Trigonal Ti2MoRu9 from first principles

This crystal was derived from NbRu3 (Pm-3m) by replacing 33.3% of the Nb by Mo in an ordered pattern, then replacing Nb by Ti.

Method
r2SCAN: meta-GGA DFT (our DFT code), gave the structure
HSE06: hybrid DFT (our DFT code), relaxed for itself
PBEsol: plane-wave DFT (our DFT code), relaxed for itself
PET-MAD-S 1.6: machine-learned potential, relaxed for itself

Computing times, on virtual CPUs of a shared AMD EPYC server
Method | k-points | One run
r2SCAN (our DFT code) | 7×7×5 | 53 s on 1 CPU
PBEsol (our DFT code) | 7×7×5 | 28 s on 1 CPU
SCAN (VASP) | 7×7×5 | not given
mBEEF (VASP) | 7×7×5 | not given
HSE06 (our DFT code) | 7×7×5 | 58 s on 8 CPUs
PET-MAD-S 1.6 | n/a | under 1 s on 1 CPU
One run is the wall time to compute the 12-atom cell from scratch, at fixed geometry with those k-points, plus any analysis of its bands, orbitals and charges, which differs between methods.

HSE06 tends to make a metal's bands too wide and its moments too large, so a GGA is often nearer to measurement. The density of states is a broadened average over interpolated bands, and can be 20% or more from the value at the Fermi level itself.

Structure
The crystal is trigonal (P-3m1). Its primitive cell in extended XYZ format, in Å:
12
Lattice="3.8241 0 3.8241 0 3.8241 3.8241 -3.8305 -3.8305 3.8305" pbc="T T T"
Mo 0 0 0
Ti 0.012 0.012 3.812
Ti -0.018 -0.018 7.667
Ru 0 1.912 1.912
Ru -0.003 1.921 5.727
Ru -0.003 -1.928 5.752
Ru 1.912 0 1.912
Ru 1.921 -0.003 5.727
Ru -1.928 -0.003 5.752
Ru -1.928 -1.928 3.827
Ru 1.912 1.912 3.824
Ru 1.921 1.921 7.651

Stability
At 0 K, r2SCAN finds no imaginary vibration at the zone centre.

Properties
Property | r2SCAN | HSE06 | PBEsol | PET-MAD-S 1.6
Formation energy (eV/atom) | −0.148 | −0.157 | −0.131 | −0.137
Volume per atom (Å³) | 14.00 | 13.75 | 13.79 | 14.04
Bulk modulus (GPa) | n/a | n/a | 291 | 236
Density of states within 0.4 eV of E_F (states/eV per atom) | 1.11 | 0.87 | 1.14 | n/a
Shear modulus (GPa) | n/a | n/a | 134 | 71
Debye temperature from elasticity (K) | n/a | n/a | 483 | 356
Highest phonon at Γ (cm⁻¹) | 226 | 229 | 232 | 234

It has no band gap in r2SCAN, and the states at the Fermi level are mainly Ru d. It has none in HSE06 either.